Computed properties of Se8TeO3 (C2)

Se8TeO3 was built from Se2S (P1) by replacing S by Te, then replacing 75% of the Te by O in an ordered pattern.

How was it computed?
Structure relaxed by rev-vdW-DF2 in the program VASP. Also run on that structure: the hybrid HSE06 (VASP). Relaxed separately: r2SCAN+rVV10 (VASP).

Computing times, on virtual CPUs of a shared Intel Xeon server
Method | k-points | One run
rev-vdW-DF2 (VASP) | 4×4×3 | 2.2 min on 4 CPUs
r2SCAN+rVV10 (VASP) | 4×4×3 | 4.2 min on 2 CPUs
M06-2X (VASP) | 2×2×2 | 5.4 min on 2 CPUs
HSE06 (VASP) | 2×2×2 | 4.2 min on 2 CPUs
One run is the wall time to compute the 12-atom cell from scratch, at fixed geometry with those k-points, plus any analysis of its bands, orbitals and charges, which differs between methods.

The cell's proportions changed by 31% as it relaxed. A machine-learned potential finds that this structure, once disturbed, distorts and gains at least 9 meV per atom. In a related crystal, the onset of strong absorption (10 per μm) still moved on a denser k-mesh. Spin-orbit coupling is left out of the properties listed below, though the crystal holds Te. Optical values are for the mean permittivity over polarisations, from direct transitions, broadened by 0.1 eV or more, and lack excitons, local fields and phonons. They have a k-mesh of their own (6×6×4), which can leave them a few per cent off. For HSE06 they come from the transitions of rev-vdW-DF2, all moved by the difference between the direct gaps, which can jump by a few tenths of an eV where that gap changes its k-point or its bands. The onset of absorption is not the band gap. In tests on known crystals, it was typically 23% too low in PBEsol and 8% too low in r2SCAN, but 9% too high with the hybrid HSE06.

Where are the atoms?
The crystal is monoclinic (C2). Its primitive cell in fractional coordinates:
a, b, c = 6.381, 6.381, 6.807 Å; α, β, γ = 92.06°, 92.06°, 89.14°
O 0.3208 0.0991 0.1003
O 0.5826 0.8373 0.6003
O 0.0456 0.3743 0.6003
Te 0.8925 0.5274 0.1003
Se 0.0597 0.0696 0.9618
Se 0.3161 0.818 0.4648
Se 0.5024 0.5388 0.9769
Se 0.7614 0.3292 0.5072
Se 0.6018 0.1037 0.7357
Se 0.881 0.9175 0.2237
Se 0.0907 0.6585 0.6933
Se 0.3503 0.3602 0.2387

What does the calculation predict?
Method | Band gap (eV) | Formation energy (eV/atom) | Volume per atom (Å³) | Onset of strong absorption (10 per μm), in eV
rev-vdW-DF2 | 0.42 | −0.103 | 23.07 | 1.45
HSE06 | 1.20 | n/a | n/a | 2.01
r2SCAN+rVV10 | 1.06 | −0.074 | 24.00 | 1.97

In rev-vdW-DF2 the gap is indirect; the valence edge is mainly Se p; the conduction edge is mainly Se p. M06-2X typically makes a semiconductor's gap 2.3 eV too wide. The hybrid M06-2X in the program VASP disagrees on the band gap, giving 3.50 eV.